Crystal record: BaSn3O4 (Cm)

This crystal was built from PbSn3O4 (Cm; itself made from SnO by substitution) by replacing Pb by Ba.

How was it computed?
The geometry is from rev-vdW-DF2 (VASP, 520 eV cutoff) under symmetry constraints. Single-point runs followed with G0W0@PBE (VASP) and r2SCAN+rVV10 (VASP).

Computing times, on virtual CPUs of a shared server
Method | k-points | One run
rev-vdW-DF2 (VASP) | 7×7×2 | not given
r2SCAN+rVV10 (VASP) | 7×7×2 | not given
HSE06@PBE (GPAW) | 4×4×1 | 2.3 min on 2 CPUs
G0W0@PBE (VASP) | 3×3×1 | not given
One run is the wall time to compute the 8-atom cell from scratch, at fixed geometry with those k-points, plus any analysis of its bands, orbitals and charges, which differs between methods.

A machine-learned potential finds that this structure, once disturbed, distorts and gains at least 103 meV per atom. The G0W0@PBE k-mesh misses a band edge, which was reached by a step of 0.52 eV along the rev-vdW-DF2 bands. In rev-vdW-DF2, the conduction edge lies off the points of symmetry and was only roughly located, which at times puts the electron mass 10% or more off. In r2SCAN+rVV10, the valence edge lies off the points of symmetry and was only roughly located, which at times puts the hole mass 10% or more off.

What does the calculation predict?
Property | Method and value
Band gap (eV) | rev-vdW-DF2 gives 0.82, G0W0@PBE gives 1.18, r2SCAN+rVV10 gives 0.96
Formation energy (eV/atom) | rev-vdW-DF2 gives −1.662
Volume per atom (Å³) | rev-vdW-DF2 gives 18.48
Harmonic-mean electron mass (m_e) | rev-vdW-DF2 gives 0.503, r2SCAN+rVV10 gives 0.544
Harmonic-mean hole mass (m_e) | r2SCAN+rVV10 gives 1.21

In rev-vdW-DF2 the gap is indirect; the valence edge is mainly O p and Sn s.

Where are the atoms?
The crystal is monoclinic (Cm). Its primitive cell in fractional coordinates:
a, b, c = 3.576, 3.576, 11.599 Å; α, β, γ = 89.31°, 89.31°, 85.42°
O 0.5316 0.5316 0.0442
O 0.441 0.441 0.5505
O 0.0912 0.0912 0.1858
O 0.8876 0.8876 0.706
Sn 0.1184 0.1184 0.9877
Sn 0.4948 0.4948 0.2215
Sn 0.4866 0.4866 0.7331
Ba 0.9488 0.9488 0.4881

Ba has 5 O at 2.53 to 2.75 Å; Sn has 4 O at 2.06 to 2.55 Å.